Relaxed structures: CuZr

In CuZr, every Cu atom was replaced by Ni, Ru or Pt. Each began in the structure of CuZr, and the atoms and the lattice relaxed within its symmetry.

RuZr (Pm-3m), held on the lattice of CuZr, relaxed in PBEsol (Quantum ESPRESSO):
{"group": "Pm-3m", "cell": {"a": 3.223}, "sites": [["Ru", "1a", 0, 0, 0], ["Zr", "1b", 0.5, 0.5, 0.5]]}
